Relaxed structures: HfZrO4

Biaxial strain was applied to HfZrO4 in the (001) plane. Positive strain is tensile. Indices refer to the conventional cell of the ordered crystal (P21). The atoms and the rest of the lattice relaxed, so that the only stress is the imposed one.

HfZrO4 (P21), -1.2% biaxial strain in the (001) plane, relaxed in PBEsol (VASP):
{"group": "P2_1", "cell": {"a": 5.042, "b": 5.125, "c": 5.326, "beta": 99.19}, "sites": [["Hf", "2a", 0.2781, 0.0435, 0.9589], ["O", "2a", 0.0673, 0.3307, 0.0943], ["O", "2a", 0.0732, 0.164, 0.597], ["O", "2a", 0.4446, 0.7598, 0.2267], ["O", "2a", 0.4458, 0.7437, 0.7319], ["Zr", "2a", 0.2783, 0.4583, 0.459]]}

HfZrO4 (P21), -2.4% biaxial strain in the (001) plane, relaxed in PBEsol (VASP):
{"group": "P2_1", "cell": {"a": 4.98, "b": 5.062, "c": 5.391, "beta": 98.85}, "sites": [["Hf", "2a", 0.2786, 0.0434, 0.9596], ["O", "2a", 0.0636, 0.3212, 0.1036], ["O", "2a", 0.0692, 0.1739, 0.6065], ["O", "2a", 0.4426, 0.7591, 0.2243], ["O", "2a", 0.4438, 0.7442, 0.7297], ["Zr", "2a", 0.2788, 0.4582, 0.4595]]}

HfZrO4 (P21), -3.6% biaxial strain in the (001) plane, relaxed in PBEsol (VASP):
{"group": "P2_1", "cell": {"a": 4.919, "b": 5.0, "c": 5.454, "beta": 98.55}, "sites": [["Hf", "2a", 0.2776, 0.0428, 0.961], ["O", "2a", 0.0546, 0.3032, 0.1195], ["O", "2a", 0.0592, 0.1928, 0.6227], ["O", "2a", 0.443, 0.7571, 0.2205], ["O", "2a", 0.4442, 0.7459, 0.7259], ["Zr", "2a", 0.2777, 0.4582, 0.4608]]}

HfZrO4 (P21), -3.6% biaxial strain in the (001) plane, other dimensions held, relaxed in PBEsol (VASP):
{"group": "P2_1", "cell": {"a": 4.919, "b": 5.0, "c": 5.264, "beta": 99.24}, "sites": [["Hf", "2a", 0.281, 0.0436, 0.9582], ["O", "2a", 0.0818, 0.3578, 0.074], ["O", "2a", 0.0887, 0.1365, 0.5762], ["O", "2a", 0.4372, 0.7628, 0.2324], ["O", "2a", 0.4388, 0.7402, 0.7377], ["Zr", "2a", 0.2805, 0.4591, 0.4584]]}
